Relaxed structures: Cs2ScTlI6

In Cs2ScTlI6, one I atom in 18 was replaced by Se or Br. All runs used one cell of 30 atoms, in which the atoms and the lattice relaxed.

Cs2ScTlI6 (R-3), relaxed in r2SCAN (VASP):
{"group": "R-3", "cell": {"a": 8.972, "c": 20.439}, "sites": [["Cs", "6c", 0, 0, 0.2509], ["I", "18f", 0.0362, 0.4539, 0.248], ["Sc", "3b", 0, 0, 0.5], ["Tl", "3a", 0, 0, 0]]}

Cs2ScTlI6 (R-3), relaxed in PBEsol (VASP):
{"group": "R-3", "cell": {"a": 8.846, "c": 19.843}, "sites": [["Cs", "6c", 0, 0, 0.2517], ["I", "18f", 0.037, 0.4502, 0.2495], ["Sc", "3b", 0, 0, 0.5], ["Tl", "3a", 0, 0, 0]]}

Se substituting for I in Cs2ScTlI6 (R-3), 1 in 18, spin-polarized, relaxed in r2SCAN (VASP):
30
Lattice="-4.3195 7.7074 0.1379 4.1852 7.6288 0.208 -0.1523 -0.4526 -21.3207" pbc="T T T"
I -0.022 2.379 -19.445
I 1.485 6.185 -19.414
Cs -0.194 9.778 -19.193
I -2.506 5.602 -19.054
Sc -0.19 4.64 -17.613
Cs 3.927 7.161 -16.077
I -2.18 11.362 -16.088
I -1.939 3.106 -15.894
I -0.348 6.937 -15.823
Tl -0.387 9.706 -13.679
I -3.416 8.679 -12.696
Cs -0.539 4.606 -12.481
I -0.525 12.554 -11.825
I 1.082 7.881 -11.14
Sc 3.772 7.339 -10.337
I -0.254 2.349 -9.17
I -2.27 6.614 -9.07
Cs -0.254 10.275 -8.39
Se 3.107 6.088 -8.19
Tl 0.421 5.209 -7.352
I 1.755 11.732 -5.344
Cs -4.128 7.694 -5.188
I 0.141 7.882 -5.106
I -2.331 11.166 -4.769
Sc 0.132 10.301 -3.463
I 2.541 9.423 -2.134
I 0.013 12.665 -1.757
Cs 0.164 5.236 -1.726
I -1.4 8.873 -1.44
Tl -4.198 7.768 0.033

Se substituting for I in Cs2ScTlI6 (R-3), 1 in 18, spin-polarized, relaxed in PBEsol (VASP):
30
Lattice="-4.2202 7.5623 0.1393 4.0716 7.4755 0.2076 -0.1463 -0.4528 -20.9679" pbc="T T T"
I -0.012 2.298 -19.113
I 1.456 6.059 -19.09
I -2.48 5.462 -18.75
Cs -0.194 9.541 -18.792
Sc -0.197 4.535 -17.308
Cs 3.808 7.023 -15.859
I -2.119 11.138 -15.784
I -1.928 3.009 -15.623
I -0.371 6.812 -15.551
Tl -0.411 9.493 -13.409
I -3.398 8.492 -12.516
Cs -0.569 4.488 -12.295
I -0.537 12.268 -11.587
I 0.966 7.681 -10.923
Sc 3.635 7.179 -10.146
I -0.282 2.33 -9.038
I -2.185 6.523 -8.912
Cs -0.271 10.066 -8.234
Se 3.06 5.937 -7.999
Tl 0.423 5.114 -7.255
I -2.349 4.041 -5.524
Cs -4.009 7.533 -5.093
I 0.125 7.697 -5.011
I -2.313 10.947 -4.687
Sc 0.139 10.113 -3.429
I 2.549 9.287 -2.142
I 0.036 12.475 -1.776
Cs 0.189 5.177 -1.701
I -1.313 8.733 -1.361
Tl -4.09 7.636 0.011

Br substituting for I in Cs2ScTlI6 (R-3), 1 in 18, relaxed in r2SCAN (VASP):
30
Lattice="-4.3834 7.6749 0.0682 4.4316 7.7032 0.1932 -0.2802 -0.3408 -20.7426" pbc="T T T"
I 0.199 2.444 -18.872
I 1.466 6.35 -18.898
I -2.524 5.498 -18.808
Cs -0.227 9.913 -18.83
Sc -0.244 4.757 -17.165
I 2.058 4.004 -15.593
Cs -0.238 14.982 -15.553
I -2.02 3.176 -15.503
I -0.673 7.107 -15.515
Tl -0.297 9.825 -13.423
I -3.37 8.853 -12.376
Cs -0.466 4.781 -12.153
I -0.022 12.673 -11.554
I 1.573 8.015 -11.225
Sc 4.174 7.466 -10.057
I -2.035 6.955 -8.996
I -0.438 2.28 -8.765
Cs -0.012 10.341 -8.279
Br 3.075 6.147 -8.074
Tl 0.132 5.204 -7.064
Cs -4.356 7.737 -5.137
I 1.802 11.902 -5.061
I 0.468 7.959 -5.037
I -2.267 11.051 -4.85
Sc 0.105 10.299 -3.35
I 2.452 9.551 -1.814
Cs 0.119 5.142 -1.654
I -1.528 8.701 -1.566
I -0.305 12.597 -1.627
Tl -4.327 7.694 0.02

Br substituting for I in Cs2ScTlI6 (R-3), 1 in 18, relaxed in PBEsol (VASP):
30
Lattice="-4.3192 7.5494 0.0605 4.3907 7.5906 0.2028 -0.3267 -0.3488 -20.1333" pbc="T T T"
I 1.398 6.263 -18.354
I 0.229 2.385 -18.33
I -2.523 5.34 -18.309
Cs -0.245 9.736 -18.286
Sc -0.275 4.662 -16.648
I 2 3.975 -15.073
Cs -0.246 14.73 -15.121
I -2.021 3.068 -15.031
I -0.766 6.989 -15.044
Tl -0.322 9.653 -13.011
I -3.381 8.745 -12.058
Cs -0.499 4.708 -11.797
I 0.029 12.485 -11.252
I 1.525 7.852 -10.886
Sc 4.112 7.354 -9.746
I -2.004 6.899 -8.727
I -0.503 2.246 -8.477
Cs 0.009 10.188 -8.041
Br 3.055 6.018 -7.786
Tl 0.11 5.127 -6.859
Cs 0.01 0.087 -5.044
I 0.521 7.847 -4.923
I 1.771 11.77 -4.909
I -2.244 10.858 -4.725
Sc 0.11 10.139 -3.247
I 2.436 9.431 -1.715
Cs 0.129 5.038 -1.583
I -1.475 8.51 -1.501
I -0.346 12.375 -1.515
Tl -4.258 7.563 0.015
